Relaxed structures: In4GaAs3Sb2

One point defect at a time was put into In4GaAs3Sb2: In vacancy (site 1 of 4); In vacancy (site 2 of 4); In vacancy (site 4 of 4). The perfect cell has 30 atoms. Its lattice was held, and the atoms relaxed.

In4GaAs3Sb2 (Cm), relaxed in r2SCAN:
{"group": "Cm", "cell": {"a": 14.556, "b": 4.383, "c": 10.72, "beta": 119.49}, "sites": [["As", "2a", 0.0088, 0, 0.022], ["As", "2a", 0.096, 0.5, 0.3855], ["As", "2a", 0.2026, 0, 0.7924], ["Ga", "2a", 0.0913, 0.5, 0.1521], ["In", "2a", 0.016, 0, 0.7794], ["In", "2a", 0.1898, 0, 0.5369], ["In", "2a", 0.303, 0.5, 0.9357], ["In", "2a", 0.4027, 0, 0.3484], ["Sb", "2a", 0.2854, 0.5, 0.1868], ["Sb", "2a", 0.4045, 0, 0.6109]]}

A neutral In vacancy (site 1 of 4) in In4GaAs3Sb2 (Cm), 30-atom cell, relaxed in r2SCAN:
29
Lattice="7.2778 -6.5739 0.0063 7.2778 6.5739 0.0063 -5.2847 0 9.3268" pbc="T T T"
In 2.565 0.091 0.649
In 9.784 2.191 0.65
In 9.842 -2.282 0.655
As 3.21 -2.154 1.975
As 10.488 -0.037 1.982
As 3.517 2.191 1.968
In 5.862 -2.017 2.074
In 13.139 -0.175 2.08
Sb 6.55 0.562 3.51
Sb 6.55 3.82 3.51
Sb 6.572 -4.383 3.596
In 2.07 2.191 4.185
In 1.975 -2.238 4.361
In 9.253 0.047 4.368
As 2.6 0.022 5.695
As 2.6 4.361 5.695
As 2.667 -4.383 5.801
In 5.252 0.039 5.999
In 5.252 4.343 5.999
In 5.304 -4.383 6.111
Sb 6.127 -2.145 7.561
Sb -1.151 -0.047 7.555
Sb 6.063 2.191 7.61
Ga 1.511 0.074 7.942
Ga 1.511 4.308 7.942
Ga 1.441 -4.383 7.97
As 2.001 -2.151 9.147
As 9.278 -0.04 9.154
As 1.938 2.191 9.286

A neutral In vacancy (site 1 of 4) in In4GaAs3Sb2 (Cm), 30-atom cell, relaxed in PBEsol:
29
Lattice="7.2451 -6.5504 0.0036 7.2451 6.5504 0.0036 -5.2644 0 9.2825" pbc="T T T"
As 7.105 2.183 0.06
In 9.691 2.183 0.597
In 9.812 -2.29 0.678
In 2.567 0.106 0.675
As 3.212 -2.17 1.94
As 10.457 -0.013 1.943
As 3.612 2.183 1.98
In 5.855 -2.021 2.128
In 13.1 -0.163 2.131
Sb 6.483 0.53 3.4
Sb 6.483 3.837 3.4
Sb 6.581 -4.367 3.608
In 2.108 2.183 4.174
In 1.911 -2.194 4.296
In 9.156 0.011 4.3
As 2.606 -4.367 5.72
As 2.595 0.009 5.681
As 2.595 4.358 5.681
In 5.247 0.013 5.91
In 5.247 4.354 5.91
In 5.221 -4.367 6.084
Sb 6.103 -2.134 7.532
Sb -1.143 -0.05 7.529
Sb 6.034 2.183 7.538
Ga 1.432 -4.367 7.928
Ga 1.514 0.077 7.948
Ga 1.514 4.29 7.948
As 1.997 -2.167 9.129
As 9.242 -0.017 9.133

A neutral In vacancy (site 2 of 4) in In4GaAs3Sb2 (Cm), 30-atom cell, relaxed in r2SCAN:
29
Lattice="7.2778 -6.5739 0.0063 7.2778 6.5739 0.0063 -5.2847 0 9.3268" pbc="T T T"
In 9.83 -2.267 0.643
In 2.553 0.076 0.636
In 9.783 2.191 0.603
As 3.232 -2.191 1.943
As 10.51 0 1.95
In 5.726 2.191 2.026
In 5.885 -2.345 2.149
As 3.081 2.191 2.135
In 13.163 0.154 2.155
Sb 6.609 0.002 3.646
Sb 6.609 4.381 3.646
Sb 7.154 -4.383 3.722
In 2.084 -2.127 4.373
In 9.362 -0.064 4.38
As 2.518 0.176 5.627
As 2.518 4.206 5.627
As 2.69 -4.383 5.711
In 5.345 -4.383 5.922
In 5.095 0 6.041
In 5.095 4.382 6.041
Sb 6.103 -2.195 7.573
Sb -1.175 0.004 7.567
Sb 6.115 2.191 7.557
Ga 1.517 -4.383 7.924
Ga 1.495 -0.031 7.86
Ga 1.495 4.413 7.86
As 1.944 2.191 9.123
As 1.987 -2.2 9.165
As 9.264 0.009 9.171

A neutral In vacancy (site 2 of 4) in In4GaAs3Sb2 (Cm), 30-atom cell, relaxed in PBEsol:
29
Lattice="7.2451 -6.5504 0.0036 7.2451 6.5504 0.0036 -5.2644 0 9.2825" pbc="T T T"
In 9.791 -2.265 0.648
In 2.546 0.081 0.645
In 9.731 2.183 0.592
As 3.233 -2.189 1.934
As 10.478 0.005 1.938
In 5.671 2.183 2.024
In 5.884 -6.369 2.156
In 5.884 -2.365 2.156
As 3.017 2.183 2.187
Sb 6.577 0.001 3.625
Sb 6.577 4.366 3.625
Sb 7.246 -4.367 3.727
In 2.078 -2.114 4.352
In 9.323 -0.07 4.355
As 2.467 0.225 5.557
As 2.467 4.142 5.557
As 2.69 -4.367 5.671
In 5.343 -4.367 5.867
In 5.044 0.002 6.002
In 5.044 4.365 6.002
Sb 6.058 -2.185 7.531
Sb -1.187 0.002 7.527
Sb 6.081 2.183 7.508
Ga 1.478 -0.028 7.811
Ga 1.478 4.395 7.811
Ga 1.516 -4.367 7.885
As 1.978 -2.186 9.118
As 9.223 0.003 9.122
As 1.91 2.183 9.08

A neutral In vacancy (site 4 of 4) in In4GaAs3Sb2 (Cm), 30-atom cell, relaxed in r2SCAN:
29
Lattice="7.2778 -6.5739 0.0063 7.2778 6.5739 0.0063 -5.2847 0 9.3268" pbc="T T T"
In 9.831 -2.263 0.664
In 9.831 2.263 0.664
As 3.16 -1.969 1.733
As 3.16 1.969 1.733
As 10.545 0 1.918
In 13.228 0 1.947
In 5.754 -2.243 2.053
In 5.754 2.243 2.053
Sb 6.622 0 3.616
Sb 6.631 -4.422 3.698
Sb 6.631 4.422 3.698
In 2.154 -2.197 4.198
In 2.154 2.197 4.198
In 9.378 0 4.331
As 2.656 -4.364 5.725
As 2.566 0 5.714
As 2.656 4.364 5.725
In 5.199 0 6.058
In 5.264 -4.5 6.181
In 5.264 4.5 6.181
Sb 6.106 -2.185 7.587
Sb 6.106 2.185 7.587
Ga 1.493 -4.44 7.941
Ga 1.493 4.44 7.941
Sb -1.345 0 7.987
Ga 1.369 0 7.951
As 1.983 -2.208 9.147
As -5.057 0 9.106
As 1.983 2.208 9.147

A neutral In vacancy (site 4 of 4) in In4GaAs3Sb2 (Cm), 30-atom cell, relaxed in PBEsol:
29
Lattice="7.2451 -6.5504 0.0036 7.2451 6.5504 0.0036 -5.2644 0 9.2825" pbc="T T T"
In 9.791 -2.27 0.656
In 9.791 2.27 0.656
As 3.13 -1.896 1.664
As 3.13 1.896 1.664
As 10.519 0 1.887
In 13.199 0 1.918
In 5.714 -2.242 2.041
In 5.714 2.242 2.041
Sb 6.594 0 3.579
Sb 6.592 -4.404 3.681
Sb 6.592 4.404 3.681
In 2.144 -2.183 4.15
In 2.144 2.183 4.15
In 9.341 0 4.297
As 2.643 -4.343 5.685
As 2.528 0 5.681
As 2.643 4.343 5.685
In 5.157 0 6.01
In 5.239 -4.511 6.176
In 5.239 4.511 6.176
Sb 6.087 -2.173 7.548
Sb 6.087 2.173 7.548
Ga 1.498 -4.449 7.921
Ga 1.314 0 7.929
Ga 1.498 4.449 7.921
Sb -1.41 0 8.082
As 1.97 -2.208 9.101
As -4.932 0 9.083
As 1.97 2.208 9.101
